Relaxed structures: CoCuSi4

In CoCuSi4, one Co atom in 4 was replaced by Fe or Ni. All runs used one cell of 24 atoms, in which the atoms and the lattice relaxed.

Fe substituting for Co in CoCuSi4 (R-3m), 1 in 4, relaxed in PBEsol (GPAW):
{"group": "R-3m", "cell": {"a": 7.695, "c": 18.838}, "sites": [["Co", "9d", 0, 0.5, 0.5], ["Cu", "3a", 0, 0, 0], ["Cu", "9e", 0, 0.5, 0], ["Fe", "3b", 0, 0, 0.5], ["Si", "6c", 0, 0, 0.1301], ["Si", "6c", 0, 0, 0.38], ["Si", "18h", 0.0014, 0.5007, 0.3795], ["Si", "18h", 0.0018, 0.5009, 0.13]]}

Ni substituting for Co in CoCuSi4 (R-3m), 1 in 4, relaxed in PBEsol (GPAW):
{"group": "R-3m", "cell": {"a": 7.731, "c": 18.878}, "sites": [["Co", "9d", 0, 0.5, 0.5], ["Cu", "3a", 0, 0, 0], ["Cu", "9e", 0, 0.5, 0], ["Ni", "3b", 0, 0, 0.5], ["Si", "6c", 0, 0, 0.1291], ["Si", "6c", 0, 0, 0.3779], ["Si", "18h", 0.0013, 0.5006, 0.621], ["Si", "18h", 0.0036, 0.5018, 0.8708]]}
